Magnetic moments of GdCdO2Br (P21/m)

The starting structure is that of CdBiO2Cl (P21/m), with Bi replaced by Gd, and Cl replaced by Br.

Method
VASP relaxed the atoms and the lattice in PBE+U, with PBE PAW potentials (O, Br, Cd, Gd), a 520 eV cutoff, Gaussian smearing of 0.05 eV, U = 6 eV on Gd f and 4×5×3 k-points along the computed cell's own vectors. The spins are collinear and spin–orbit coupling is left out, so no moment has an orbital part. An atom's moment is the part within a sphere round it, so the atoms' moments needn't add up to the cell's. In a test, a search of spin orders like the one below ended with antiparallel spins for three in four known antiferromagnets, and with parallel ones for seven in eight ferromagnets.

Computing times, on virtual CPUs of a shared server
Method | k-points | Work | Runs | Total CPU time
PBE+U (VASP) | 4×5×3 | 1 cell of 10 atoms, relaxed | 6 | 7.2 h
A total includes any relaxation, mostly from another method's geometry, and further runs for band edges, spin states, other properties or references, whose cells and meshes can differ.

The atoms moved far, or the cell changed much in shape, as it relaxed. So its bonds may not be those of the starting structure. The PBE+U formation energy is against the pure elements, each relaxed by the same method. It includes the fitted corrections of Wang et al. (2021) that the Materials Project uses: −0.687 eV for each O and −0.534 eV for each Br. In a test on known compounds, such values lay typically 0.05 eV per atom from measured enthalpies, and over 0.18 in one case of ten. It doesn't show whether the crystal is stable against other compounds.

Results
Property | Method and value
Net spin moment of the 10-atom cell | PBE+U gives 14.00 μB
Formation energy | PBE+U gives −2.480 eV/atom
Volume | PBE+U gives 22.64 Å³ per atom

In PBE+U the state given has parallel spins, and a gap at the computed k-points. Its spins started with sizes of 7 μB on Gd. The crystal was first relaxed from a start with parallel spins, and two other patterns of signs were then tried at that geometry. The first state is the one given. The nearest other had antiparallel spins that cancel, and lay within 1 meV per atom of Gd of it, above or below. So small a difference leaves the true order open. The relaxation kept the symmetry of the atoms and their starting spins. Any distortions of under 0.02 Å were then averaged out.

Structure
The crystal is monoclinic (P21/m). Its 10-atom cell in fractional coordinates:
a, b, c = 6.614, 4.233, 8.087 Å; α, β, γ = 90°, 89.53°, 90°
O 0.0463 0.25 0.1393
O 0.9537 0.75 0.8607
O 0.0542 0.75 0.4023
O 0.9458 0.25 0.5977
Br 0.4643 0.25 0.7078
Br 0.5357 0.75 0.2922
Cd 0.9123 0.75 0.1351
Cd 0.0877 0.25 0.8649
Gd 0.1774 0.25 0.3909
Gd 0.8226 0.75 0.6091

Spin moments in μB, in the same order of atoms:
PBE+U: −0.01 −0.01 −0.03 −0.03 −0.01 −0.01 0.00 0.00 6.84 6.84